Relaxed structures: Te2As2S

In a sheet of Te2As2S, one Te atom in 12 (site 1 of 2) was replaced by Nb or Sb. All runs used one cell of 30 atoms, in which the atoms and the in-plane lattice relaxed.

A sheet of Te2As2S, relaxed in PBEsol:
30
Lattice="8.6612 6.0233 0 -8.319 6.4857 0 0 0 18.6494" pbc="T T F"
S 7.241 5.914 6.492
S 1.581 6.068 6.492
S -4.079 6.222 6.492
Te 1.481 2.379 7.166
Te 4.482 8.557 7.166
Te -1.178 8.711 7.166
As -1.364 1.96 7.478
As 1.638 8.138 7.478
As -4.023 8.292 7.478
As 1.545 4.755 8.391
As -4.115 4.909 8.391
As -1.114 11.086 8.391
Te 4.382 4.912 8.634
Te -1.278 5.066 8.634
Te 1.723 11.243 8.634
Te -1.381 1.266 10.015
Te 1.62 7.443 10.015
Te -4.04 7.597 10.015
As 1.456 1.423 10.259
As 4.457 7.6 10.259
As -1.203 7.754 10.259
As 4.365 4.217 11.171
As -1.295 4.371 11.171
As 1.706 10.549 11.171
Te 1.521 3.798 11.483
Te -4.14 3.952 11.483
Te -1.138 10.13 11.483
S 4.421 6.287 12.157
S -1.239 6.441 12.157
S -6.899 6.595 12.157

Nb substituting for Te (site 1 of 2) in a sheet of Te2As2S, 1 in 12, relaxed in PBEsol:
30
Lattice="9.0682 6.1144 0 -8.6171 6.4664 0 0 0 18.6494" pbc="T T F"
S 1.743 6.173 6.479
S 7.853 6.207 6.452
S -3.869 6.647 6.943
Te -0.948 8.933 7.199
Te 4.835 8.861 7.298
Te 1.637 2.383 7.424
As 1.829 8.248 7.39
As -1.128 2.091 7.482
Te 4.744 5.161 8.406
As -0.895 11.34 8.379
As 1.837 4.92 8.487
As -3.815 5.046 8.505
Te -1.004 5.099 8.522
Te 2.047 11.357 8.637
As -4.041 8.037 8.759
As -1.631 7.912 9.633
Te 1.768 7.561 9.92
As 4.608 7.594 9.916
Te -1.497 1.317 10.051
As 1.629 1.37 10.101
Nb -4.826 6.307 10.673
As -1.097 3.866 10.853
As 4.678 4.332 10.957
Te -1.344 10.171 11.116
As 1.946 10.436 11.162
Te 1.538 3.792 11.331
Te -4.544 3.708 11.703
S -3.117 7.131 11.81
S 4.606 6.3 11.972
S -6.774 6.413 12.181

Nb substituting for Te (site 1 of 2) in a sheet of Te2As2S, 1 in 12, relaxed in r2SCAN:
30
Lattice="9.3898 6.1633 0 -9.0529 6.7111 0 0 0 18.6494" pbc="T T F"
S 8.374 6.16 6.392
S 1.857 6.313 6.403
Te 1.649 2.47 7.19
S -4.061 6.885 7.179
Te -1.125 9.215 7.228
As -0.99 2.099 7.275
Te 4.774 9.186 7.333
As 1.916 8.373 7.367
As 1.824 4.942 8.269
As -0.786 11.623 8.307
Te 4.881 5.365 8.407
Te -0.988 5.187 8.453
Te 1.981 11.463 8.582
As -3.917 5.213 8.662
As -4.22 8.284 8.961
As -1.768 8.261 9.623
Te -1.591 1.476 9.847
Te 1.846 7.655 9.888
As 4.621 7.679 9.918
As 1.717 1.294 10.178
As -1.038 3.908 10.75
As 4.858 4.425 10.899
Nb -5.134 6.573 10.854
As 1.835 10.595 11.106
Te -1.646 10.405 11.173
Te 1.545 3.684 11.352
Te -5.089 3.905 11.851
S 4.801 6.372 11.949
S -7.304 6.617 12.09
S -3.769 7.489 12.256

Sb substituting for Te (site 1 of 2) in a sheet of Te2As2S, 1 in 12, relaxed in PBEsol:
30
Lattice="8.6799 5.9163 0 -8.3311 6.3768 0 0 0 18.6494" pbc="T T F"
S -4.064 6.031 6.365
S 7.242 5.789 6.504
S 1.623 5.934 6.506
Te 1.45 2.314 7.095
Te -1.191 8.539 7.089
Te 4.467 8.299 7.223
As -4.014 8.102 7.31
As -1.35 1.951 7.499
As 1.65 8.014 7.499
As -4.115 4.851 8.343
As 1.54 4.654 8.398
As -1.1 10.879 8.393
Te -1.298 5.031 8.625
Te 1.731 11.099 8.619
Te 4.376 4.661 8.763
Sb -4.053 7.44 9.9
Te -1.391 1.239 10.025
Te 1.611 7.309 10.025
As 4.473 7.43 10.224
As 1.518 1.453 10.29
As -1.25 7.681 10.303
As -1.278 4.302 11.159
As 1.74 10.374 11.153
As 4.399 4.133 11.342
Te -4.164 3.969 11.39
Te 1.491 3.79 11.564
Te -1.143 10.016 11.574
S 4.45 6.238 12.218
S -1.258 6.361 12.177
S -6.86 6.514 12.169
